Computed properties of Zr2AgNi3In2 (P-4m2)

Zr2AgNi3In2 was derived from Zr2PdNi3In2 (P-4m2) by replacing Pd by Ag.

How was it computed?
We optimised the atoms and lattice with plane-wave r2SCAN, keeping the symmetry. For comparison we relaxed it with PBEsol and the machine-learned potential SevenNet-0.

Computing times, on virtual CPUs of a shared AMD EPYC server
Method | k-points | One run
r2SCAN | 8×8×6 | 2 min on 1 CPU
PBEsol | 8×8×6 | 69 s on 1 CPU
SevenNet-0 | n/a | under 1 s on 1 CPU
One run is the wall time to compute the 8-atom cell from scratch, at fixed geometry with those k-points, plus any analysis of its bands, orbitals and charges, which differs between methods.

The properties listed below are for a state with no moment on Ni. The density of states is a broadened average over interpolated bands, and can be 20% or more from the value at the Fermi level itself.

Where are the atoms?
The crystal is tetragonal (P-4m2). Its primitive cell in extended XYZ format, in Å:
8
Lattice="4.4873 0 0 0 4.4873 0 0 0 6.5099" pbc="T T T"
Ni 0 0 0
Ni 2.244 2.244 0
Ni 2.244 2.244 3.255
Zr 0 2.244 1.497
Zr 2.244 0 5.013
Ag 0 0 3.255
In 0 2.244 4.92
In 2.244 0 1.589

What is known of its stability?
At 0 K, PBEsol finds no imaginary vibration at the zone centre, though SevenNet-0 finds it unstable, with imaginary vibration in a supercell of 32 atoms (down to 44i cm⁻¹).

What does the calculation predict?
Property | Method and value
Formation energy (eV/atom) | r2SCAN gives −0.344, PBEsol gives −0.362, SevenNet-0 gives −0.326
Volume per atom (Å³) | r2SCAN gives 16.39, PBEsol gives 16.05, SevenNet-0 gives 16.79
Bulk modulus (GPa) | r2SCAN gives 141, PBEsol gives 146, SevenNet-0 gives 132
Density of states at E_F (states/eV per atom) | r2SCAN gives 0.63, PBEsol gives 0.66
Shear modulus (GPa) | r2SCAN gives 48, PBEsol gives 49, SevenNet-0 gives 20

It has no band gap in r2SCAN, and the states at the Fermi level are mainly Ni d and Zr d.